Relaxed structures: FeC6Ge2N6

Hydrostatic pressure was applied to FeC6Ge2N6. The atoms and the lattice relaxed at each pressure.

FeC6Ge2N6 (P-3), relaxed in r2SCAN+rVV10 (VASP) (doubtful: the cell's symmetry or starting geometry may have kept it from a lower structure):
{"group": "P-3", "cell": {"a": 7.202, "c": 5.211}, "sites": [["C", "6g", 0.1232, 0.2493, 0.1989], ["Fe", "1a", 0, 0, 0], ["Ge", "2d", "1/3", "2/3", 0.5332], ["N", "6g", 0.2041, 0.4131, 0.3082]]}

FeC6Ge2N6 (P-3), at 1 GPa, relaxed in r2SCAN+rVV10 (VASP) (doubtful: the cells may differ in a second way, such as a distortion that only some of them made, so their differences needn't come from the stated change):
{"group": "P-3", "cell": {"a": 7.04, "c": 4.989}, "sites": [["C", "6g", 0.0861, 0.2518, 0.2043], ["Fe", "1a", 0, 0, 0], ["Ge", "2d", "1/3", "2/3", 0.5548], ["N", "6g", 0.1413, 0.4177, 0.3158]]}

FeC6Ge2N6 (P-3), at 1 GPa, relaxed in rev-vdW-DF2 (VASP) (doubtful: the cells may differ in a second way, such as a distortion that only some of them made, so their differences needn't come from the stated change):
{"group": "P-3", "cell": {"a": 7.027, "c": 5.064}, "sites": [["C", "6g", 0.0814, 0.251, 0.2022], ["Fe", "1a", 0, 0, 0], ["Ge", "2d", "1/3", "2/3", 0.5558], ["N", "6g", 0.1332, 0.4164, 0.3149]]}

FeC6Ge2N6 (P-3), at 2 GPa, relaxed in r2SCAN+rVV10 (VASP) (doubtful: the cells may differ in a second way, such as a distortion that only some of them made, so their differences needn't come from the stated change):
{"group": "P-3", "cell": {"a": 6.997, "c": 4.855}, "sites": [["C", "6g", 0.0823, 0.2527, 0.2076], ["Fe", "1a", 0, 0, 0], ["Ge", "2d", "1/3", "2/3", 0.5677], ["N", "6g", 0.1346, 0.42, 0.3197]]}

FeC6Ge2N6 (P-3), at 2 GPa, relaxed in rev-vdW-DF2 (VASP) (doubtful: the cells may differ in a second way, such as a distortion that only some of them made, so their differences needn't come from the stated change):
{"group": "P-3", "cell": {"a": 6.999, "c": 4.909}, "sites": [["C", "6g", 0.0788, 0.252, 0.2056], ["Fe", "1a", 0, 0, 0], ["Ge", "2d", "1/3", "2/3", 0.5681], ["N", "6g", 0.1283, 0.4191, 0.3176]]}
